Crystal record: InGa3Al4Se8 (P3m1)

The starting structure is that of GaSe (P6_3mc), with 1/2 of the Ga replaced by Al and 1/8 of the Ga replaced by In in one ordered arrangement.

How was it computed?
Structure relaxed by HSE06+D3 in the program VASP. Relaxed separately: r2SCAN+D3(BJ) (VASP) and the machine-learned potential MACE-MPA-0+D3(BJ).

Computing times, on virtual CPUs of a shared Intel Xeon server
Method | k-points | One run
HSE06+D3 (VASP) | 4×4×1 | 7.1 min on 16 CPUs
r2SCAN+D3(BJ) (VASP) | 8×8×1 | 8.3 min on 2 CPUs
r2SCAN+D4 (VASP) | 8×8×1 | 35 min on 1 CPU
MACE-MPA-0+D3(BJ) | n/a | under 1 s on 1 CPU
One run is the wall time to compute the 16-atom cell from scratch, at fixed geometry with those k-points, plus any analysis of its bands, orbitals and charges, which differs between methods. Semilocal runs correct the energies, forces and stresses of HSE06+D3 (VASP) for a coarse k-mesh, and a single run's time leaves them out.

HSE06+D3 (VASP): In tests on layered crystals, this functional mostly had a layer's own lattice within 1%, but put the layers 2 to 3% too far apart. The HSE06+D3 k-mesh is coarse, which can put its gap about 0.05 eV off.

What does the calculation predict?
Property | Method and value
Band gap (eV) | HSE06+D3 gives 1.60, r2SCAN+D3(BJ) gives 1.05
Formation energy (eV/atom) | r2SCAN+D3(BJ) gives −0.743, MACE-MPA-0+D3(BJ) gives −0.622
Volume per atom (Å³) | HSE06+D3 gives 25.84, r2SCAN+D3(BJ) gives 25.23, MACE-MPA-0+D3(BJ) gives 25.25
Bulk modulus (GPa) | MACE-MPA-0+D3(BJ) gives 34

In HSE06+D3 the gap is indirect; the valence edge is mainly Se p.

What is known of its stability?
At 0 K, MACE-MPA-0+D3(BJ) finds no imaginary vibration in a supercell of 64 atoms.

Where are the atoms?
The crystal is trigonal (P3m1). Its primitive cell in extended XYZ format, in Å:
16
Lattice="3.7782 0 0 -1.8891 3.272 0 0 0 33.4376" pbc="T T T"
Al 0 0 18.197
Al 1.889 1.091 23.942
Al 0 0 1.277
Al 0 2.181 9.532
Ga 0 2.181 7.035
Ga 1.889 1.091 26.438
Ga 0 0 32.217
Se 0 0 22.82
Se 1.889 1.091 31.061
Se 1.889 1.091 2.389
Se 0 0 10.644
Se 0 0 5.879
Se 0 2.181 19.315
Se 0 0 27.586
Se 0 2.181 14.138
In 0 0 15.533